Relaxed structures: GaAlB2N4

In GaAlB2N4, one Ga atom in 4 was replaced by Ge or Cd. All runs used one cell of 32 atoms, in which the atoms and the lattice relaxed.

Ge substituting for Ga in GaAlB2N4 (R3m), 1 in 4, relaxed in PBEsol (VASP):
{"group": "R3m", "cell": {"a": 5.704, "c": 28.326}, "sites": [["Al", "3a", 0, 0, 0.2436], ["Al", "9b", 0.167, 0.334, 0.5776], ["B", "3a", 0, 0, 0.4933], ["B", "3a", 0, 0, 0.7538], ["B", "9b", 0.0012, 0.5006, 0.7544], ["B", "9b", 0.167, 0.334, 0.8265], ["Ga", "9b", 0.1683, 0.3367, 0.3365], ["Ge", "3a", 0, 0, 0.0058], ["N", "3a", 0, 0, 0.1772], ["N", "3a", 0, 0, 0.4386], ["N", "3a", 0, 0, 0.7008], ["N", "3a", 0, 0, 0.9403], ["N", "9b", 0.0007, 0.5003, 0.937], ["N", "9b", 0.002, 0.501, 0.7004], ["N", "9b", 0.167, 0.334, 0.5109], ["N", "9b", 0.1671, 0.3342, 0.7722]]}

Cd substituting for Ga in GaAlB2N4 (R3m), 1 in 4, spin-polarized, relaxed in PBEsol (VASP):
{"group": "R3m", "cell": {"a": 5.73, "c": 28.761}, "sites": [["Al", "3a", 0, 0, 0.2543], ["Al", "9b", 0.1708, 0.3417, 0.5907], ["B", "3a", 0, 0, 0.0073], ["B", "3a", 0, 0, 0.7453], ["B", "9b", 0.0007, 0.5003, 0.0066], ["B", "9b", 0.0018, 0.5009, 0.7452], ["Cd", "3a", 0, 0, 0.5044], ["Ga", "9b", 0.0017, 0.5008, 0.4946], ["N", "3a", 0, 0, 0.0599], ["N", "3a", 0, 0, 0.3213], ["N", "3a", 0, 0, 0.575], ["N", "3a", 0, 0, 0.7982], ["N", "9b", 0.0014, 0.5007, 0.5616], ["N", "9b", 0.0139, 0.507, 0.7966], ["N", "9b", 0.1669, 0.3338, 0.3934], ["N", "9b", 0.1698, 0.3397, 0.6562]]}
